Relaxed structures: Ti3Zn3N

One point defect at a time was put into Ti3Zn3N: Ti vacancy; Zn vacancy (6-fold site). The perfect cell has 28 atoms. Its lattice was held, and the atoms relaxed.

A neutral Ti vacancy in Ti3Zn3N (Fd-3m), 28-atom cell, relaxed in PBEsol (Quantum ESPRESSO):
{"group": "Imm2", "cell": {"a": 8.004, "b": 8.004, "c": 11.319}, "sites": [["N", "4c", 0.249, 0.5, 0.8716], ["N", "4d", 0, 0.2575, 0.6217], ["Ti", "2a", 0, 0, 0.3183], ["Ti", "2b", 0, 0.5, 0.5656], ["Ti", "2b", 0, 0.5, 0.9276], ["Ti", "8e", 0.1779, 0.1788, 0.5015], ["Ti", "8e", 0.1787, 0.3159, 0.7467], ["Zn", "4c", 0.1663, 0, 0.0874], ["Zn", "4c", 0.1783, 0.5, 0.1699], ["Zn", "4c", 0.247, 0.5, 0.3812], ["Zn", "4d", 0, 0.1689, 0.9174], ["Zn", "4d", 0, 0.2557, 0.1247], ["Zn", "4d", 0, 0.3307, 0.3337]]}

A neutral Zn vacancy (6-fold site) in Ti3Zn3N (Fd-3m), 28-atom cell, relaxed in PBEsol (Quantum ESPRESSO):
{"group": "R-3m", "cell": {"a": 8.004, "c": 19.606}, "sites": [["N", "3b", 0, 0, 0.5], ["N", "9e", 0, 0.5, 0], ["Ti", "18h", 0.0932, 0.5466, 0.1011], ["Ti", "18h", 0.0993, 0.5497, 0.353], ["Zn", "6c", 0, 0, 0.2067], ["Zn", "9d", 0, 0.5, 0.5], ["Zn", "18h", 0.1079, 0.2158, 0.0906]]}
